Relaxed structures: Y2Sc2GaN5

One point defect at a time was put into Y2Sc2GaN5: N vacancy (next to 6 Y); Y vacancy; Sc interstitial. The perfect cell has 30 atoms. Its lattice was held, and the atoms relaxed.

A neutral N vacancy (next to 6 Y) in Y2Sc2GaN5 (R-3m), 30-atom cell, relaxed in r2SCAN:
{"group": "C2/m", "cell": {"a": 5.675, "b": 9.829, "c": 13.324, "beta": 98.16}, "sites": [["Ga", "2b", 0, 0.5, 0], ["Ga", "4g", 0, 0.1658, 0], ["N", "4h", 0, 0.3333, 0.5], ["N", "4i", 0.0916, 0.5, 0.2802], ["N", "4i", 0.1956, 0, 0.0881], ["N", "8j", 0.0946, 0.1676, 0.2803], ["N", "8j", 0.1964, 0.3336, 0.0882], ["Sc", "4i", 0.1058, 0, 0.8172], ["Sc", "8j", 0.1061, 0.3333, 0.8187], ["Y", "4i", 0.1963, 0.5, 0.613], ["Y", "8j", 0.2081, 0.1705, 0.6129]]}

A neutral N vacancy (next to 6 Y) in Y2Sc2GaN5 (R-3m), 30-atom cell, relaxed in PBEsol:
{"group": "C2/m", "cell": {"a": 5.643, "b": 9.775, "c": 13.226, "beta": 98.18}, "sites": [["Ga", "2b", 0, 0.5, 0], ["Ga", "4g", 0, 0.1661, 0], ["N", "4h", 0, 0.3333, 0.5], ["N", "4i", 0.0911, 0.5, 0.2803], ["N", "4i", 0.1957, 0, 0.0886], ["N", "8j", 0.0948, 0.1679, 0.2804], ["N", "8j", 0.1965, 0.3336, 0.0887], ["Sc", "4i", 0.1058, 0, 0.8173], ["Sc", "8j", 0.1061, 0.3333, 0.8185], ["Y", "4i", 0.1965, 0.5, 0.613], ["Y", "8j", 0.2081, 0.1704, 0.6129]]}

A neutral N vacancy (next to 6 Y) in Y2Sc2GaN5 (R-3m), 30-atom cell, relaxed in r2SCAN+rVV10:
{"group": "C2/m", "cell": {"a": 5.662, "b": 9.807, "c": 13.294, "beta": 98.16}, "sites": [["Ga", "2b", 0, 0.5, 0], ["Ga", "4g", 0, 0.1659, 0], ["N", "4h", 0, 0.3333, 0.5], ["N", "4i", 0.0916, 0.5, 0.2801], ["N", "4i", 0.1955, 0, 0.088], ["N", "8j", 0.0945, 0.1676, 0.2802], ["N", "8j", 0.1964, 0.3336, 0.0881], ["Sc", "4i", 0.1059, 0, 0.8173], ["Sc", "8j", 0.1061, 0.3333, 0.8188], ["Y", "4i", 0.1967, 0.5, 0.613], ["Y", "8j", 0.208, 0.1704, 0.6129]]}

A neutral Y vacancy in Y2Sc2GaN5 (R-3m), 30-atom cell, spin-polarized, relaxed in r2SCAN:
29
Lattice="-4.9145 2.8374 0 4.9145 2.8374 0 -1.6382 -0.9458 -13.1886" pbc="T T T"
Ga -1.638 -0.923 -13.151
Ga -3.297 1.88 -13.166
Ga 0.02 1.88 -13.151
N 0 0.002 -12.098
N 1.639 2.836 -12.098
N -1.635 2.839 -12.04
Sc -1.639 0.995 -10.707
Sc -3.234 3.758 -10.707
Sc -0.04 3.76 -10.706
N -3.386 1.828 -9.601
N 0.112 1.828 -9.602
N 3.277 2.02 -9.602
Y 0.001 0.001 -8.061
Y 1.639 2.838 -8.061
N -1.639 0.82 -6.505
N 1.529 1.008 -6.505
N 0.109 3.846 -6.506
Y -3.255 1.904 -5.172
Y -0.024 1.905 -5.173
Y -1.639 4.701 -5.173
N -0.001 0.001 -3.669
N -1.64 2.836 -3.691
N 1.639 2.836 -3.669
Sc -1.639 0.925 -2.403
Sc 1.62 0.955 -2.403
Sc 0.016 3.792 -2.392
N -3.277 1.891 -1.185
N -0.004 1.898 -1.185
N -1.635 4.723 -1.185

A neutral Y vacancy in Y2Sc2GaN5 (R-3m), 30-atom cell, spin-polarized, relaxed in PBEsol:
29
Lattice="-4.8873 2.8217 0 4.8873 2.8217 0 -1.6291 -0.9406 -13.0913" pbc="T T T"
Ga -1.628 -0.922 -13.063
Ga -3.274 1.872 -13.073
Ga 0.016 1.873 -13.063
N -0.001 0.001 -11.994
N 1.629 2.821 -11.994
N -1.627 2.823 -11.94
Sc -1.629 0.988 -10.628
Sc -3.218 3.738 -10.628
Sc -0.04 3.739 -10.628
N -3.372 1.816 -9.531
N 0.115 1.815 -9.532
N 3.259 2.014 -9.532
Y 0 0.001 -7.985
Y 1.63 2.821 -7.985
N -1.629 0.803 -6.46
N 1.51 1.009 -6.46
N 0.119 3.831 -6.462
Y -3.23 1.898 -5.147
Y -0.03 1.897 -5.148
Y -1.63 4.669 -5.148
N -0.001 0.001 -3.637
N -1.631 2.82 -3.645
N 1.63 2.821 -3.637
Sc -1.63 0.924 -2.395
Sc 1.614 0.948 -2.395
Sc 0.013 3.77 -2.388
N -3.261 1.88 -1.174
N -0.003 1.888 -1.175
N -1.624 4.697 -1.175

A neutral Y vacancy in Y2Sc2GaN5 (R-3m), 30-atom cell, spin-polarized, relaxed in r2SCAN+rVV10:
29
Lattice="-4.9036 2.8311 0 4.9036 2.8311 0 -1.6345 -0.9437 -13.1594" pbc="T T T"
Ga -1.634 -0.922 -13.125
Ga -3.287 1.877 -13.138
Ga 0.019 1.877 -13.125
N -0.001 0.001 -12.068
N 1.635 2.83 -12.068
N -1.632 2.832 -12.014
Sc -1.635 0.993 -10.686
Sc -3.227 3.75 -10.686
Sc -0.04 3.752 -10.686
N -3.376 1.826 -9.579
N 0.108 1.826 -9.58
N 3.27 2.012 -9.58
Y 0.001 0.001 -8.043
Y 1.636 2.831 -8.043
N -1.635 0.821 -6.492
N 1.528 1.005 -6.492
N 0.107 3.837 -6.494
Y -3.247 1.9 -5.161
Y -0.024 1.901 -5.163
Y -1.635 4.691 -5.163
N -0.001 0.001 -3.659
N -1.636 2.83 -3.679
N 1.635 2.83 -3.659
Sc -1.635 0.924 -2.398
Sc 1.617 0.953 -2.398
Sc 0.015 3.783 -2.388
N -3.27 1.887 -1.178
N -0.004 1.893 -1.179
N -1.631 4.712 -1.179

A neutral Sc interstitial in Y2Sc2GaN5 (R-3m), 30-atom cell, relaxed in r2SCAN:
31
Lattice="-4.9145 2.8374 0 4.9145 2.8374 0 -1.6382 -0.9458 -13.1886" pbc="T T T"
Ga -4.026 1.458 -13.166
N -0.292 -0.168 -11.976
N 1.347 2.669 -11.976
N -1.76 2.767 -11.496
Sc -1.735 0.931 -10.559
Sc -3.338 3.706 -10.559
Sc -0.153 3.695 -10.595
N -3.399 1.821 -9.397
N -0.088 1.811 -9.39
N 3.162 1.855 -9.39
Y -0.074 -0.043 -7.989
Y -1.701 2.801 -7.967
Y 1.564 2.795 -7.989
N -1.688 0.924 -6.594
N -3.32 3.75 -6.594
N -0.051 3.754 -6.591
Y -3.297 1.88 -5.265
Y -0.026 1.87 -5.22
Y 3.244 1.88 -5.22
N 0.011 0.017 -3.801
N 1.659 2.838 -3.801
N -1.632 2.841 -3.738
Sc 0.072 3.825 -2.748
Sc -1.736 0.977 -2.602
Sc -3.299 3.683 -2.602
N -3.421 1.808 -1.447
N 0.556 2.011 -1.176
N 3.657 2.313 -1.176
Sc -0.118 3.715 -0.206
Ga -0.293 0.768 -0.002
Ga 2.157 2.2 -0.002

A neutral Sc interstitial in Y2Sc2GaN5 (R-3m), 30-atom cell, relaxed in PBEsol:
31
Lattice="-4.8873 2.8217 0 4.8873 2.8217 0 -1.6291 -0.9406 -13.0913" pbc="T T T"
Ga -4.011 1.447 -13.062
N -5.155 2.666 -11.871
N 1.36 2.667 -11.871
N -1.75 2.752 -11.411
Sc -1.731 0.919 -10.484
Sc -3.328 3.685 -10.484
Sc -0.149 3.676 -10.511
N -3.378 1.812 -9.328
N -0.086 1.802 -9.325
N 3.147 1.846 -9.325
Y -0.072 -0.041 -7.931
Y -1.69 2.786 -7.91
Y 1.557 2.78 -7.931
N -1.677 0.92 -6.546
N -3.3 3.731 -6.546
N -0.05 3.734 -6.545
Y -3.277 1.87 -5.222
Y -0.023 1.862 -5.183
Y 3.23 1.871 -5.183
N 0.011 0.022 -3.769
N 1.654 2.82 -3.769
N -1.628 2.823 -3.717
Sc 0.067 3.801 -2.735
Sc -1.713 0.98 -2.582
Sc -3.266 3.67 -2.582
N -3.423 1.786 -1.426
N 0.528 1.996 -1.183
N 3.621 2.281 -1.183
Sc -0.129 3.688 -0.212
Ga -0.276 0.737 0.001
Ga 2.129 2.214 0.001

A neutral Sc interstitial in Y2Sc2GaN5 (R-3m), 30-atom cell, relaxed in r2SCAN+rVV10:
31
Lattice="-4.9036 2.8311 0 4.9036 2.8311 0 -1.6345 -0.9437 -13.1594" pbc="T T T"
Ga -4.018 1.455 -13.134
N -0.287 -0.165 -11.947
N 1.348 2.665 -11.947
N -1.757 2.761 -11.473
Sc -0.152 3.687 -10.571
Sc -1.735 0.924 -10.539
Sc -3.336 3.697 -10.539
N -3.393 1.816 -9.378
N -0.088 1.807 -9.372
N 3.155 1.851 -9.372
Y -0.074 -0.042 -7.972
Y -1.697 2.795 -7.952
Y 1.561 2.788 -7.972
N -1.684 0.923 -6.58
N -3.312 3.743 -6.58
N -0.05 3.746 -6.577
Y -3.288 1.877 -5.25
Y -0.024 1.867 -5.208
Y 3.239 1.877 -5.208
N 0.013 0.02 -3.789
N 1.658 2.832 -3.789
N -1.626 2.836 -3.731
Sc 0.072 3.816 -2.742
Sc -1.723 0.98 -2.592
Sc -3.282 3.68 -2.592
N -3.418 1.801 -1.437
N 0.545 2.002 -1.178
N 3.641 2.302 -1.178
Sc -0.124 3.703 -0.209
Ga -0.29 0.756 -0.002
Ga 2.144 2.202 -0.002
